Computed properties of AgInHf2O6 (P4/mmm)

AgInHf2O6 was built from CuInHf2O6 (P4/mmm; itself made from PbTiO3 by substitution) by replacing Cu by Ag.

Method
We optimised the atoms and lattice with plane-wave PBE in Quantum ESPRESSO, keeping the symmetry. For comparison we relaxed it with the machine-learned potential SevenNet-l3i5 and SCAN (VASP).

Computing times, on virtual CPUs of a shared server
Method | k-points | One run
PBE (Quantum ESPRESSO) | 8×8×4 | 2.4 min on 8 CPUs
SCAN (VASP) | 8×8×4 | not given
SevenNet-l3i5 | n/a | 1.1 s on 1 CPU
One run is the wall time to compute the 10-atom cell from scratch, at fixed geometry with those k-points, plus any analysis of its bands, orbitals and charges, which differs between methods.

A machine-learned potential finds that this structure, once disturbed, distorts and gains at least 276 meV per atom.

Structure
The crystal is tetragonal (P4/mmm). Its primitive cell in fractional coordinates:
a, b, c = 4.069, 4.069, 8.21 Å; α, β, γ = 90°, 90°, 90°
O 0 0.5 0.2079
O 0.5 0 0.2079
O 0.5 0.5 0
O 0 0.5 0.7921
O 0.5 0 0.7921
O 0.5 0.5 0.5
Ag 0 0 0.5
In 0 0 0
Hf 0.5 0.5 0.2473
Hf 0.5 0.5 0.7527

Properties
Property | Method and value
Formation energy (eV/atom) | PBE gives −2.129, SevenNet-l3i5 gives −2.181
Volume per atom (Å³) | PBE gives 13.59, SevenNet-l3i5 gives 13.60, SCAN gives 12.99

It has no band gap in PBE, and the states at the Fermi level are mainly O p.

Stability
At 0 K, SevenNet-l3i5 finds it unstable, with imaginary vibration at the zone centre (down to 187i cm⁻¹).